Relaxed structures: SnWO5

Biaxial strain was applied to SnWO5 in the (001) plane. Positive strain is tensile. Indices refer to the conventional cell of the ordered crystal (Pm). The atoms and the rest of the lattice relaxed, so that the only stress is the imposed one.

SnWO5 (Pm), -1.5% biaxial strain in the (001) plane, relaxed in PBEsol (VASP):
{"group": "Pm", "cell": {"a": 3.737, "b": 3.721, "c": 6.731, "beta": 96.15}, "sites": [["O", "1a", 0.245, 0, 0.915], ["O", "1a", 0.36, 0, 0.4932], ["O", "1a", 0.794, 0, 0.1783], ["O", "1b", 0.3176, 0.5, 0.2092], ["O", "1b", 0.8007, 0.5, 0.7094], ["Sn", "1a", 0.6962, 0, 0.77], ["W", "1a", 0.2865, 0, 0.225]]}

SnWO5 (Pm), -0.75% biaxial strain in the (001) plane, relaxed in PBEsol (VASP):
{"group": "Pm", "cell": {"a": 3.766, "b": 3.75, "c": 6.726, "beta": 96.98}, "sites": [["O", "1a", 0.2432, 0, 0.9131], ["O", "1a", 0.3722, 0, 0.4902], ["O", "1a", 0.796, 0, 0.1769], ["O", "1b", 0.3149, 0.5, 0.2076], ["O", "1b", 0.7931, 0.5, 0.7193], ["Sn", "1a", 0.6924, 0, 0.7717], ["W", "1a", 0.2882, 0, 0.2212]]}

SnWO5 (Pm), +0.75% biaxial strain in the (001) plane, relaxed in PBEsol (VASP):
{"group": "Pm", "cell": {"a": 3.823, "b": 3.806, "c": 6.744, "beta": 99.3}, "sites": [["O", "1a", 0.2353, 0, 0.9084], ["O", "1a", 0.4031, 0, 0.4832], ["O", "1a", 0.8035, 0, 0.1717], ["O", "1b", 0.3167, 0.5, 0.2032], ["O", "1b", 0.7646, 0.5, 0.7421], ["Sn", "1a", 0.6819, 0, 0.7779], ["W", "1a", 0.2949, 0, 0.2136]]}

SnWO5 (Pm), +1.5% biaxial strain in the (001) plane, relaxed in PBEsol (VASP):
{"group": "Pm", "cell": {"a": 3.852, "b": 3.835, "c": 6.758, "beta": 100.65}, "sites": [["O", "1a", 0.2304, 0, 0.9057], ["O", "1a", 0.4202, 0, 0.4801], ["O", "1a", 0.8086, 0, 0.169], ["O", "1b", 0.3203, 0.5, 0.2009], ["O", "1b", 0.7451, 0.5, 0.753], ["Sn", "1a", 0.6764, 0, 0.7812], ["W", "1a", 0.299, 0, 0.2101]]}

SnWO5 (Pm), +1.5% biaxial strain in the (001) plane, other dimensions held, relaxed in PBEsol (VASP):
{"group": "Pm", "cell": {"a": 3.851, "b": 3.835, "c": 6.732, "beta": 98.13}, "sites": [["O", "1a", 0.2404, 0, 0.9086], ["O", "1a", 0.401, 0, 0.4831], ["O", "1a", 0.802, 0, 0.1743], ["O", "1b", 0.3088, 0.5, 0.2035], ["O", "1b", 0.7727, 0.5, 0.7422], ["Sn", "1a", 0.6872, 0, 0.7749], ["W", "1a", 0.2879, 0, 0.2134]]}
